Relaxed structures: PbZnTe2

Hydrostatic pressure was applied to PbZnTe2. The atoms and the lattice relaxed at each pressure.

PbZnTe2 (P-6m2), at 1 GPa, relaxed in PBE+D3(BJ) (VASP):
{"group": "P-6m2", "cell": {"a": 4.282, "c": 17.377}, "sites": [["Pb", "2h", "1/3", "2/3", 0.3935], ["Te", "2g", 0, 0, 0.2957], ["Te", "2h", "1/3", "2/3", 0.1236], ["Zn", "2g", 0, 0, 0.0856]]}

PbZnTe2 (P-6m2), at 2 GPa, relaxed in PBE+D3(BJ) (VASP):
{"group": "P-6m2", "cell": {"a": 4.233, "c": 16.984}, "sites": [["Pb", "2h", "1/3", "2/3", 0.3932], ["Te", "2g", 0, 0, 0.2919], ["Te", "2h", "1/3", "2/3", 0.1245], ["Zn", "2g", 0, 0, 0.0794]]}
